Relaxed structures: SnGe5

In SnGe5, every Sn atom was replaced by Si or Pb. Each began in the structure of SnGe5, and the atoms and the lattice relaxed within its symmetry.

SiGe5 (P21/m), relaxed in PBEsol (GPAW):
{"group": "P2_1/m", "cell": {"a": 6.905, "b": 3.992, "c": 9.765, "beta": 90.04}, "sites": [["Ge", "2e", 0.0823, 0.25, 0.044], ["Ge", "2e", 0.2448, 0.75, 0.3719], ["Ge", "2e", 0.2449, 0.75, 0.6242], ["Ge", "2e", 0.4158, 0.25, 0.9585], ["Ge", "2e", 0.416, 0.25, 0.7072], ["Si", "2e", 0.0827, 0.25, 0.2905]]}

PbGe5 (P21/m), relaxed in PBEsol (GPAW):
{"group": "P2_1/m", "cell": {"a": 7.249, "b": 4.154, "c": 10.198, "beta": 90.42}, "sites": [["Ge", "2e", 0.0865, 0.75, 0.9675], ["Ge", "2e", 0.2724, 0.25, 0.37], ["Ge", "2e", 0.2742, 0.25, 0.6108], ["Ge", "2e", 0.4202, 0.75, 0.0415], ["Ge", "2e", 0.4202, 0.75, 0.2857], ["Pb", "2e", 0.0849, 0.75, 0.7025]]}
